Relaxed structures: TaW5

In TaW5, every Ta atom was replaced by Ti or Nb. Each began in the structure of TaW5, and the atoms and the lattice relaxed within its symmetry.

TaW5 (P-3m1), relaxed in r2SCAN (our DFT code):
{"group": "P-3m1", "cell": {"a": 4.508, "c": 5.517}, "sites": [["Ta", "1a", 0, 0, 0], ["W", "1b", 0, 0, 0.5], ["W", "2d", "1/3", "2/3", 0.3323], ["W", "2d", "1/3", "2/3", 0.8305]]}

TaW5 (P-3m1), relaxed in PBEsol (our DFT code):
{"group": "P-3m1", "cell": {"a": 4.486, "c": 5.492}, "sites": [["Ta", "1a", 0, 0, 0], ["W", "1b", 0, 0, 0.5], ["W", "2d", "1/3", "2/3", 0.3325], ["W", "2d", "1/3", "2/3", 0.8307]]}

TaW5 (P-3m1), relaxed in SG4 (VASP):
{"group": "P-3m1", "cell": {"a": 4.492, "c": 5.499}, "sites": [["Ta", "1a", 0, 0, 0], ["W", "1b", 0, 0, 0.5], ["W", "2d", "1/3", "2/3", 0.3325], ["W", "2d", "1/3", "2/3", 0.8307]]}

TaW5 (P-3m1), relaxed in LDA (VASP):
{"group": "P-3m1", "cell": {"a": 4.458, "c": 5.462}, "sites": [["Ta", "1a", 0, 0, 0], ["W", "1b", 0, 0, 0.5], ["W", "2d", "1/3", "2/3", 0.3327], ["W", "2d", "1/3", "2/3", 0.8306]]}

TaW5 (P-3m1), relaxed in LAK (VASP):
{"group": "P-3m1", "cell": {"a": 4.564, "c": 5.587}, "sites": [["Ta", "1a", 0, 0, 0], ["W", "1b", 0, 0, 0.5], ["W", "2d", "1/3", "2/3", 0.3316], ["W", "2d", "1/3", "2/3", 0.8299]]}

TaW5 (P-3m1), relaxed in HSE06 (our DFT code):
{"group": "P-3m1", "cell": {"a": 4.5, "c": 5.513}, "sites": [["Ta", "1a", 0, 0, 0], ["W", "1b", 0, 0, 0.5], ["W", "2d", "1/3", "2/3", 0.3321], ["W", "2d", "1/3", "2/3", 0.8303]]}

TiW5 (P-3m1), relaxed in r2SCAN (our DFT code):
{"group": "P-3m1", "cell": {"a": 4.471, "c": 5.473}, "sites": [["Ti", "1a", 0, 0, 0], ["W", "1b", 0, 0, 0.5], ["W", "2d", "1/3", "2/3", 0.3303], ["W", "2d", "1/3", "2/3", 0.8318]]}

TiW5 (P-3m1), relaxed in PBEsol (our DFT code):
{"group": "P-3m1", "cell": {"a": 4.448, "c": 5.444}, "sites": [["Ti", "1a", 0, 0, 0], ["W", "1b", 0, 0, 0.5], ["W", "2d", "1/3", "2/3", 0.3306], ["W", "2d", "1/3", "2/3", 0.8327]]}

TiW5 (P-3m1), relaxed in SG4 (VASP):
{"group": "P-3m1", "cell": {"a": 4.454, "c": 5.452}, "sites": [["Ti", "1a", 0, 0, 0], ["W", "1b", 0, 0, 0.5], ["W", "2d", "1/3", "2/3", 0.3307], ["W", "2d", "1/3", "2/3", 0.8326]]}

TiW5 (P-3m1), relaxed in LDA (VASP):
{"group": "P-3m1", "cell": {"a": 4.418, "c": 5.409}, "sites": [["Ti", "1a", 0, 0, 0], ["W", "1b", 0, 0, 0.5], ["W", "2d", "1/3", "2/3", 0.3304], ["W", "2d", "1/3", "2/3", 0.8332]]}

TiW5 (P-3m1), relaxed in LAK (VASP):
{"group": "P-3m1", "cell": {"a": 4.534, "c": 5.535}, "sites": [["Ti", "1a", 0, 0, 0], ["W", "1b", 0, 0, 0.5], ["W", "2d", "1/3", "2/3", 0.3294], ["W", "2d", "1/3", "2/3", 0.8308]]}

TiW5 (P-3m1), relaxed in HSE06 (our DFT code):
{"group": "P-3m1", "cell": {"a": 4.465, "c": 5.456}, "sites": [["Ti", "1a", 0, 0, 0], ["W", "1b", 0, 0, 0.5], ["W", "2d", "1/3", "2/3", 0.3299], ["W", "2d", "1/3", "2/3", 0.8316]]}

NbW5 (P-3m1), relaxed in PBEsol (our DFT code):
{"group": "P-3m1", "cell": {"a": 4.482, "c": 5.495}, "sites": [["Nb", "1a", 0, 0, 0], ["W", "1b", 0, 0, 0.5], ["W", "2d", "1/3", "2/3", 0.3336], ["W", "2d", "1/3", "2/3", 0.8315]]}

NbW5 (P-3m1), relaxed in SG4 (VASP):
{"group": "P-3m1", "cell": {"a": 4.489, "c": 5.498}, "sites": [["Nb", "1a", 0, 0, 0], ["W", "1b", 0, 0, 0.5], ["W", "2d", "1/3", "2/3", 0.3335], ["W", "2d", "1/3", "2/3", 0.8316]]}

NbW5 (P-3m1), relaxed in LDA (VASP):
{"group": "P-3m1", "cell": {"a": 4.456, "c": 5.47}, "sites": [["Nb", "1a", 0, 0, 0], ["W", "1b", 0, 0, 0.5], ["W", "2d", "1/3", "2/3", 0.334], ["W", "2d", "1/3", "2/3", 0.8309]]}

NbW5 (P-3m1), relaxed in LAK (VASP):
{"group": "P-3m1", "cell": {"a": 4.565, "c": 5.584}, "sites": [["Nb", "1a", 0, 0, 0], ["W", "1b", 0, 0, 0.5], ["W", "2d", "1/3", "2/3", 0.3332], ["W", "2d", "1/3", "2/3", 0.8307]]}

NbW5 (P-3m1), relaxed in HSE06 (our DFT code):
{"group": "P-3m1", "cell": {"a": 4.498, "c": 5.504}, "sites": [["Nb", "1a", 0, 0, 0], ["W", "1b", 0, 0, 0.5], ["W", "2d", "1/3", "2/3", 0.3335], ["W", "2d", "1/3", "2/3", 0.8313]]}
